W6MoN7 (Cm)

The starting structure is that of WN (P-6m2), with 1/7 of the W replaced by Mo in one ordered arrangement.

The DFT code relaxed the cell in PBE, with the DFT code's soft PAW datasets, plane waves to 420 eV, Gaussian smearing of 0.1 eV. A copy was also relaxed with the machine-learned potential PET-MAD-S 1.6.

Computing times, on virtual CPUs of a shared Intel Xeon (Granite Rapids) server
Method | k-points | One run
PBE | 11×11×2 | 3.6 min on 1 CPU
r2SCAN+SOC | 11×11×2 | 18 min on 2 CPUs
PET-MAD-S 1.6 | n/a | under 1 s on 1 CPU
One run is the wall time to compute the 14-atom cell from scratch, at fixed geometry with those k-points, plus any analysis of its bands, orbitals and charges, which differs between methods.

The density of states is a broadened average over interpolated bands, and can be 20% or more from the value at the Fermi level itself.

Formation energy (eV/atom): PBE gives −0.110, PET-MAD-S 1.6 gives −0.224
Bulk modulus (GPa): PET-MAD-S 1.6 gives 339
Density of states within 0.4 eV of E_F (states/eV per atom): PBE gives 0.53

At 0 K, PBE finds no imaginary vibration at the zone centre.

data_W6MoN7
_symmetry_space_group_name_H-M 'Cm'
_symmetry_Int_Tables_number 8
_cell_length_a 7.628
_cell_length_b 2.867
_cell_length_c 13.209
_cell_angle_alpha 90
_cell_angle_beta 90.55
_cell_angle_gamma 90
loop_
_atom_site_label
_atom_site_fract_x
_atom_site_fract_y
_atom_site_fract_z
N1 0.5759 0 0.0466
N2 0.2819 0 0.1941
N3 0.0006 0 0.3326
N4 0.7155 0 0.4759
N5 0.427 0 0.619
N6 0.1413 0 0.7625
N7 0.8581 0 0.9029
Mo1 0.8584 0 0.0712
W1 0.5721 0 0.2131
W2 0.2855 0 0.3568
W3 0.0004 0 0.4998
W4 0.7132 0 0.6427
W5 0.4274 0 0.7858
W6 0.1426 0 0.9302